Orthorhombic IrRhNiAg from first principles

This crystal was derived from RuRhNiCu (Cmm2; itself made from NiCu3 by substitution) by replacing Cu by Ag, then replacing Ru by Ir.

The geometry is from PBEsol (our DFT code, 420 eV cutoff) under symmetry constraints. Single-point runs followed with the hybrid HSE06 (our DFT code) and r2SCAN (VASP). Values from the machine-learned potential PET-OMat-S follow a separate relaxation.

Computing times, on virtual CPUs of a shared Intel Xeon server
Method | k-points | One run
PBEsol (our DFT code) | 16×16×4 | 6.4 min on 2 CPUs
r2SCAN (VASP) | 16×16×4 | not given
HSE06 (our DFT code) | 13×13×3 | 10 min on 6 CPUs
HSE12s (our DFT code) | 13×13×3 | 5.8 min on 6 CPUs
PET-OMat-S | n/a | under 1 s on 1 CPU
PBEsol+DMFT (w2dynamics) | 20×20×6 | not given
One run is the wall time to compute the 4-atom cell from scratch, at fixed geometry with those k-points, plus any analysis of its bands, orbitals and charges, which differs between methods. DMFT's k-points and times are for primitive cells, which can have fewer atoms, and one run covers its bands and all the iterations of its loop.

A machine-learned potential finds that this structure, once disturbed, distorts and gains at least 110 meV per atom. The Fermi velocity is from interpolated bands, which at times puts it 10 to 20% too low. HSE06 tends to make a metal's bands too wide and its moments too large, so a GGA is often nearer to measurement. The density of states is a broadened average over interpolated bands, and can be 20% or more from the value at the Fermi level itself. Bulk IrRhNiAg was computed with parallel spins. At its relaxed geometry under PBEsol, one antiparallel start ends within 15 meV per magnetic atom, so the true order is left open.

Property | Method and value
Formation energy (eV/atom) | PBEsol gives 0.313, PET-OMat-S gives 0.276
Spin moment per atom (μB) | PBEsol gives 0.29, HSE06 gives 0.61, r2SCAN gives 0.52
Volume per atom (Å³) | PBEsol gives 13.95, PET-OMat-S gives 14.57
Density of states at E_F (states/eV per atom) | PBEsol gives 1.48, HSE06 gives 0.46, r2SCAN gives 1.03
Mean Fermi velocity (10⁵ m/s) | PBEsol gives 2.8, r2SCAN gives 3.7

It has no band gap in PBEsol, and the states at the Fermi level are mainly Ni d, Rh d and Ir d. It has none in HSE06 or HSE12s either. LDA in the program VASP disagrees on the spin moment per atom, giving 0.00 μB. Dynamical mean-field theory (PBEsol+DMFT in w2dynamics; U = 8.5 eV and J = 0.93 eV on Ni d; U = 4.5 eV and J = 0.67 eV on Rh d) describes the paramagnet at 600 K. Such results depend on U and J. The paramagnet is a Fermi liquid. It has a mass enhancement of 1.5 and no large unscreened d moment.

At 0 K, PET-OMat-S finds it unstable, with imaginary vibration at the zone centre (down to 93i cm⁻¹). In PBEsol it is unstable against its elements.

The crystal is orthorhombic (Cmm2). Its primitive cell in extended XYZ format, in Å:
4
Lattice="1.3566 -2.278 0 1.3566 2.278 0 0 0 9.0285" pbc="T T T"
Ni 0 0 0.011
Ag 0 0 4.491
Ir 1.357 0 6.961
Rh 1.357 0 2.079